Relaxed structures: SnO

In a sheet of SnO, a fraction x of the Sn atoms was replaced by Ge. Every composition used one cell of 8 atoms with 4 of these sites, and the atoms and the in-plane lattice relaxed.

A sheet of SnO, relaxed in PBEsol (GPAW):
8
Lattice="-4.5452 -3.2787 0 4.5452 -3.2787 0 0 0 15.6903" pbc="T T F"
Sn -2.252 -3.279 6.579
Sn 2.294 -3.279 6.579
O -1.157 -4.918 7.368
O -1.157 -1.639 7.368
O -3.43 -3.279 8.322
O 1.115 -3.279 8.322
Sn 0.021 -4.918 9.112
Sn 0.021 -1.639 9.112

A sheet of SnO, relaxed in r2SCAN (VASP) (doubtful: it relaxed to a cell whose proportions differ from the given one's by over 8%):
8
Lattice="-4.2206 -3.3148 0 4.2206 -3.3148 0 0 0 15.6903" pbc="T T F"
Sn -2.14 -3.315 6.545
Sn 2.08 -3.315 6.545
O -1.025 -4.972 7.284
O -1.025 -1.657 7.284
O -3.135 -3.315 8.406
O 1.085 -3.315 8.406
Sn -0.03 -4.972 9.145
Sn -0.03 -1.657 9.145

A sheet of Sn3GeO4, relaxed in PBEsol (GPAW) (doubtful):
8
Lattice="-3.8225 -3.2575 0 3.8225 -3.2575 0 0 0 15.6202" pbc="T T F"
Sn -2.014 -3.257 6.441
Ge 1.825 -3.257 6.626
O -0.884 -5.01 7.145
O -0.884 -1.505 7.145
O 1.038 -3.257 8.412
O -2.669 -3.257 8.467
Sn -0.117 -4.909 9.123
Sn -0.117 -1.606 9.123

A sheet of Sn3GeO4, relaxed in r2SCAN (VASP) (doubtful: it relaxed to a cell whose proportions differ from the given one's by over 8%):
8
Lattice="-4.1748 -3.2323 0 4.1748 -3.2323 0 0 0 15.6202" pbc="T T F"
Sn -2.12 -3.232 6.46
Ge 2.074 -3.232 6.655
O -1.051 -4.952 7.244
O -1.051 -1.512 7.244
O 1.078 -3.232 8.316
O -3.031 -3.232 8.369
Sn -0.037 -4.863 9.097
Sn -0.037 -1.601 9.097

A sheet of Sn3GeO4, relaxed in LDA (CP2K):
8
Lattice="-3.6486 -3.2597 0 3.6486 -3.2597 0 0 0 15.6202" pbc="T T F"
Sn -1.926 -3.26 6.432
Ge 1.716 -3.26 6.629
O -0.832 -5.049 7.137
O -0.832 -1.47 7.137
O 0.978 -3.26 8.415
O -2.49 -3.26 8.476
Sn -0.132 -4.92 9.128
Sn -0.132 -1.6 9.128

A sheet of SnGeO2, relaxed in PBEsol (GPAW) (doubtful):
8
Lattice="-3.9688 -3.1346 0 3.9841 -3.1541 0 0 0 15.5641" pbc="T T F"
Sn -2.085 -3.132 6.43
Ge 1.95 -3.166 6.633
O -0.93 -4.796 7.2
O -0.893 -1.478 7.157
O 1.055 -3.229 8.364
O -2.877 -3.045 8.407
Ge -0.034 -4.733 8.931
Sn -0.101 -1.565 9.134

A sheet of SnGeO2, relaxed in r2SCAN (VASP):
8
Lattice="-4.1726 -3.129 0 4.1859 -3.1449 0 0 0 15.5641" pbc="T T F"
Sn -2.126 -3.124 6.436
Ge 2.098 -3.157 6.654
O -1.004 -1.479 7.238
O -1.03 -4.783 7.275
O 1.056 -3.219 8.289
O -3.091 -3.044 8.326
Ge 0.012 -4.721 8.91
Sn -0.04 -1.56 9.128

A sheet of SnGeO2, relaxed in LDA (CP2K) (doubtful: it relaxed to a cell whose proportions differ from the given one's by over 8%):
8
Lattice="-3.6463 -3.158 0 3.6647 -3.183 0 0 0 15.5641" pbc="T T F"
Sn -1.934 -3.15 6.409
Ge 1.747 -3.212 6.625
O -0.744 -1.441 7.125
O -0.86 -4.871 7.176
O 0.963 -3.292 8.388
O -2.567 -3.02 8.439
Ge -0.076 -4.791 8.94
Sn -0.111 -1.571 9.155

A sheet of SnGe3O4, relaxed in PBEsol (GPAW):
8
Lattice="-4.4129 -3.0259 0 4.4129 -3.0259 0 0 0 15.508" pbc="T T F"
Ge -2.187 -3.02 6.594
Ge 2.225 -3.032 6.594
O -1.14 -4.539 7.286
O -1.147 -1.513 7.264
O 1.12 -3.08 8.197
O -3.293 -2.972 8.197
Ge 0.044 -4.539 8.831
Sn -0.036 -1.513 9.068

A sheet of SnGe3O4, relaxed in r2SCAN (VASP):
8
Lattice="-4.2884 -3.0447 0 4.2884 -3.0447 0 0 0 15.508" pbc="T T F"
Ge 2.156 -3.055 6.583
Ge -2.132 -3.034 6.583
O -1.107 -4.567 7.271
O -1.105 -1.522 7.251
O 1.097 -3.107 8.21
O -3.192 -2.982 8.21
Ge 0.032 -4.567 8.839
Sn -0.037 -1.522 9.085

A sheet of SnGe3O4, relaxed in LDA (CP2K) (doubtful: it relaxed to a cell whose proportions differ from the given one's by over 8%):
8
Lattice="-3.9922 -3.0203 0 3.9922 -3.0203 0 0 0 15.508" pbc="T T F"
Ge -2.038 -3.011 6.57
Ge 1.954 -3.03 6.57
O -0.984 -4.53 7.191
O -0.973 -1.51 7.159
O 1.08 -3.092 8.296
O -2.912 -2.948 8.296
Ge -0.015 -4.53 8.853
Sn -0.106 -1.51 9.096

A sheet of GeO, relaxed in PBEsol (GPAW):
8
Lattice="-4.4257 -2.95 0 4.4257 -2.95 0 0 0 15.4519" pbc="T T F"
Ge -2.186 -2.95 6.585
Ge 2.239 -2.95 6.585
O -1.133 -4.425 7.296
O -1.133 -1.475 7.296
O -3.346 -2.95 8.156
O 1.08 -2.95 8.156
Ge 0.027 -4.425 8.866
Ge 0.027 -1.475 8.866

A sheet of GeO, relaxed in r2SCAN (VASP):
8
Lattice="-4.3034 -2.9687 0 4.3034 -2.9687 0 0 0 15.4519" pbc="T T F"
Ge -2.132 -2.969 6.575
Ge 2.172 -2.969 6.575
O -1.096 -4.453 7.282
O -1.096 -1.484 7.282
O -3.248 -2.969 8.17
O 1.056 -2.969 8.17
Ge 0.02 -4.453 8.877
Ge 0.02 -1.484 8.877
